Tetragonal Pd5PtAl2 from first principles

Pd5PtAl2 was built from Pt3Al (Pm-3m) by replacing 83.3% of the Pt by Pd in an ordered pattern.

We optimised the atoms and lattice with plane-wave r2SCAN in VASP, keeping the symmetry. We then ran RPA@r2SCAN (VASP) on the result. For comparison we relaxed it with PBEsol (VASP).

Computing times, on virtual CPUs of a shared Intel Xeon server
Method | k-points | One run
r2SCAN (VASP) | 9×9×9 | not given
PBEsol (VASP) | 9×9×9 | not given
r2SCAN+rVV10 (VASP) | 9×9×9 | not given
RPA@r2SCAN (VASP) | n/a | not given
PBEsol+DMFT (w2dynamics) | 10×10×10 | 6.8 min on 8 CPUs
One run is the wall time to compute the 8-atom cell from scratch, at fixed geometry with those k-points, plus any analysis of its bands, orbitals and charges, which differs between methods. The RPA's time for a cell covers about twenty starts of its program, on the primitive cell and several k-meshes, which count as one run. DMFT's k-points and times are for primitive cells, which can have fewer atoms, and one run covers its bands and all the iterations of its loop.

A machine-learned potential finds that this structure, once disturbed, distorts and gains at least 23 meV per atom. The RPA's numerical error is about 5 meV per atom in a crystal with a clear gap and 15 in one without, or at times three times that, so it doesn't resolve smaller differences. The density of states is a broadened average over interpolated bands, and can be 20% or more from the value at the Fermi level itself.

The crystal is tetragonal (I4/mmm). Its primitive cell in extended XYZ format, in Å:
8
Lattice="3.8653 0 3.9006 0 3.8653 3.9006 -3.8653 0 3.9006" pbc="T T T"
Al 0 0 0
Al 0 0 3.901
Pd 0 1.933 1.95
Pd 0 1.933 5.851
Pd 1.933 0 1.95
Pd -1.933 0 1.95
Pd -1.933 1.933 3.901
Pt 1.933 1.933 3.901

Property | Method and value
Formation energy (eV/atom) | r2SCAN gives −0.633, PBEsol gives −0.646, RPA@r2SCAN gives −0.666
Volume per atom (Å³) | r2SCAN gives 14.57, PBEsol gives 14.29
Bulk modulus (GPa) | r2SCAN gives 194, PBEsol gives 202
Density of states within 0.4 eV of E_F (states/eV per atom) | r2SCAN gives 0.69, PBEsol gives 0.72
Shear modulus (GPa) | r2SCAN gives 63, PBEsol gives 70
Debye temperature from elasticity (K) | r2SCAN gives 326, PBEsol gives 341

It has no band gap in r2SCAN, and the states at the Fermi level are mainly Pd d. Dynamical mean-field theory (PBEsol+DMFT in w2dynamics; U = 5.1 eV and J = 0.7 eV on Pd d) describes the paramagnet at 600 K. Such results depend on U and J. The paramagnet is a Fermi liquid. It has a mass enhancement of 1.0 and no large unscreened d moment.

At 0 K, PBEsol finds it unstable, with imaginary vibration at the zone centre (down to 55i cm⁻¹).